Relaxed structures: NbMo3S8

Biaxial strain was applied to NbMo3S8 in the (0001) plane. Positive strain is tensile. The atoms and the rest of the lattice relaxed, so that the only stress is the imposed one.

NbMo3S8 (P-6m2), -3% biaxial strain in the (0001) plane, relaxed in PBE+D3(BJ) (VASP):
{"group": "P-6m2", "cell": {"a": 3.089, "c": 24.219}, "sites": [["Mo", "1b", 0, 0, 0.5], ["Mo", "2h", "1/3", "2/3", 0.2498], ["Nb", "1a", 0, 0, 0], ["S", "2g", 0, 0, 0.1844], ["S", "2g", 0, 0, 0.3153], ["S", "2h", "1/3", "2/3", 0.0678], ["S", "2h", "1/3", "2/3", 0.4346]]}

NbMo3S8 (P-6m2), -1.5% biaxial strain in the (0001) plane, relaxed in PBE+D3(BJ) (VASP):
{"group": "P-6m2", "cell": {"a": 3.137, "c": 24.091}, "sites": [["Mo", "1b", 0, 0, 0.5], ["Mo", "2h", "1/3", "2/3", 0.25], ["Nb", "1a", 0, 0, 0], ["S", "2g", 0, 0, 0.185], ["S", "2g", 0, 0, 0.3151], ["S", "2h", "1/3", "2/3", 0.0674], ["S", "2h", "1/3", "2/3", 0.4349]]}

NbMo3S8 (P-6m2), +1.5% biaxial strain in the (0001) plane, relaxed in PBE+D3(BJ) (VASP):
{"group": "P-6m2", "cell": {"a": 3.233, "c": 23.872}, "sites": [["Mo", "1b", 0, 0, 0.5], ["Mo", "2h", "1/3", "2/3", 0.2502], ["Nb", "1a", 0, 0, 0], ["S", "2g", 0, 0, 0.1858], ["S", "2g", 0, 0, 0.3145], ["S", "2h", "1/3", "2/3", 0.0665], ["S", "2h", "1/3", "2/3", 0.4356]]}

NbMo3S8 (P-6m2), +3% biaxial strain in the (0001) plane, relaxed in PBE+D3(BJ) (VASP):
{"group": "P-6m2", "cell": {"a": 3.281, "c": 23.777}, "sites": [["Mo", "1b", 0, 0, 0.5], ["Mo", "2h", "1/3", "2/3", 0.2503], ["Nb", "1a", 0, 0, 0], ["S", "2g", 0, 0, 0.1862], ["S", "2g", 0, 0, 0.3142], ["S", "2h", "1/3", "2/3", 0.0661], ["S", "2h", "1/3", "2/3", 0.436]]}

NbMo3S8 (P-6m2), +3% biaxial strain in the (0001) plane, other dimensions held, relaxed in PBE+D3(BJ) (VASP):
{"group": "P-6m2", "cell": {"a": 3.281, "c": 23.98}, "sites": [["Mo", "1b", 0, 0, 0.5], ["Mo", "2h", "1/3", "2/3", 0.2501], ["Nb", "1a", 0, 0, 0], ["S", "2g", 0, 0, 0.1866], ["S", "2g", 0, 0, 0.3136], ["S", "2h", "1/3", "2/3", 0.0656], ["S", "2h", "1/3", "2/3", 0.4365]]}
